Relaxed structures: ZrTe

A uniaxial stress strained ZrTe along [1-100]. Positive strain is tensile. The atoms and the rest of the lattice relaxed, so that the only stress is the imposed one.

ZrTe (P-6m2), relaxed in WC (GPAW):
{"group": "P-6m2", "cell": {"a": 3.741, "c": 3.848}, "sites": [["Te", "1d", "1/3", "2/3", 0.5], ["Zr", "1a", 0, 0, 0]]}

ZrTe (P-6m2), -3% uniaxial strain along [1-100], relaxed in r2SCAN (VASP):
{"group": "Amm2", "cell": {"a": 3.901, "b": 3.839, "c": 6.397}, "sites": [["Te", "2b", 0.5, 0, 0.3354], ["Zr", "2a", 0, 0, 0.9979]]}

ZrTe (P-6m2), -3% uniaxial strain along [1-100], relaxed in PBEsol (Quantum ESPRESSO):
{"group": "Amm2", "cell": {"a": 3.894, "b": 3.773, "c": 6.29}, "sites": [["Te", "2b", 0.5, 0, 0.3356], ["Zr", "2a", 0, 0, 0.9977]]}

ZrTe (P-6m2), -1.5% uniaxial strain along [1-100], relaxed in r2SCAN (VASP):
{"group": "Amm2", "cell": {"a": 3.884, "b": 3.824, "c": 6.496}, "sites": [["Te", "2b", 0.5, 0, 0.3344], ["Zr", "2a", 0, 0, 0.999]]}

ZrTe (P-6m2), -1.5% uniaxial strain along [1-100], relaxed in PBEsol (Quantum ESPRESSO):
{"group": "Amm2", "cell": {"a": 3.876, "b": 3.758, "c": 6.387}, "sites": [["Te", "2b", 0.5, 0, 0.3344], ["Zr", "2a", 0, 0, 0.9989]]}

ZrTe (P-6m2), +1.5% uniaxial strain along [1-100], relaxed in r2SCAN (VASP):
{"group": "Amm2", "cell": {"a": 3.85, "b": 3.792, "c": 6.694}, "sites": [["Te", "2b", 0.5, 0, 0.6676], ["Zr", "2a", 0, 0, 0.999]]}

ZrTe (P-6m2), +1.5% uniaxial strain along [1-100], relaxed in PBEsol (Quantum ESPRESSO):
{"group": "Amm2", "cell": {"a": 3.837, "b": 3.731, "c": 6.582}, "sites": [["Te", "2b", 0.5, 0, 0.6677], ["Zr", "2a", 0, 0, 0.999]]}

ZrTe (P-6m2), +3% uniaxial strain along [1-100], relaxed in r2SCAN (VASP):
{"group": "Amm2", "cell": {"a": 3.832, "b": 3.779, "c": 6.793}, "sites": [["Te", "2b", 0.5, 0, 0.6685], ["Zr", "2a", 0, 0, 0.9981]]}

ZrTe (P-6m2), +3% uniaxial strain along [1-100], relaxed in PBEsol (Quantum ESPRESSO):
{"group": "Amm2", "cell": {"a": 3.816, "b": 3.72, "c": 6.679}, "sites": [["Te", "2b", 0.5, 0, 0.6687], ["Zr", "2a", 0, 0, 0.998]]}

ZrTe (P-6m2), +3% uniaxial strain along [1-100], relaxed in WC (GPAW):
{"group": "Amm2", "cell": {"a": 3.807, "b": 3.719, "c": 6.675}, "sites": [["Te", "2b", 0.5, 0, 0.6686], ["Zr", "2a", 0, 0, 0.9981]]}

ZrTe (P-6m2), +3% uniaxial strain along [1-100], other dimensions held, relaxed in r2SCAN (VASP):
{"group": "Amm2", "cell": {"a": 3.867, "b": 3.808, "c": 6.793}, "sites": [["Te", "2b", 0.5, 0, 0.6681], ["Zr", "2a", 0, 0, 0.9986]]}

ZrTe (P-6m2), +3% uniaxial strain along [1-100], other dimensions held, relaxed in PBEsol (Quantum ESPRESSO):
{"group": "Amm2", "cell": {"a": 3.857, "b": 3.744, "c": 6.679}, "sites": [["Te", "2b", 0.5, 0, 0.6682], ["Zr", "2a", 0, 0, 0.9984]]}
